Relaxed structures: GdScO3

In GdScO3, a fraction x of the Gd atoms was replaced by In. Every composition used one cell of 20 atoms with 4 of these sites, and the atoms and the lattice relaxed.

GdScO3 (P-3m1), spin-polarized, unstable to distortion according to a learned potential, relaxed in PBE:
{"group": "P-3m1", "cell": {"a": 3.587, "c": 23.03}, "sites": [["Gd", "2d", "1/3", "2/3", 0.2976], ["Gd", "2d", "1/3", "2/3", 0.5689], ["O", "2c", 0, 0, 0.1144], ["O", "2c", 0, 0, 0.3642], ["O", "2d", "1/3", "2/3", 0.1942], ["O", "2d", "1/3", "2/3", 0.4618], ["O", "2d", "1/3", "2/3", 0.7332], ["O", "2d", "1/3", "2/3", 0.9651], ["Sc", "2d", "1/3", "2/3", 0.0565], ["Sc", "2d", "1/3", "2/3", 0.8274]]}
